Relaxed structures: HfO2

In HfO2, one Hf atom in 8 was replaced by Sc or Cu. All runs used one cell of 24 atoms, in which the atoms and the lattice relaxed.

Cu substituting for Hf in HfO2 (P21/c), 1 in 8, spin-polarized, relaxed in PBE (Quantum ESPRESSO):
24
Lattice="4.2793 -0.0797 5.2928 -5.194 5.2042 -0.0576 -5.1128 -5.1234 0.033" pbc="T T T"
O -7.501 1.299 0.153
O -2.186 1.165 0.309
O -5.612 -0.894 0.695
O -0.417 -0.978 0.761
Hf -9.064 0.232 1.107
Hf -3.922 0.28 1.053
Hf -1.702 2.786 1.476
Hf -1.672 -2.372 1.569
O -5.08 -3.459 1.924
O -5.205 1.634 1.892
O -3.208 -1.174 2.466
O -3.212 3.94 2.457
O -2.822 1.316 2.802
O -2.845 -3.817 2.891
O -0.912 3.492 3.346
O -0.849 -1.65 3.384
Cu -4.437 -2.654 3.52
Hf -4.409 2.353 3.727
Hf -2.114 -0.228 4.14
Hf 3.007 -0.234 4.244
O -0.369 0.911 4.493
O -5.601 0.961 4.578
O -3.682 -1.469 5.071
O 1.48 -1.43 5.161
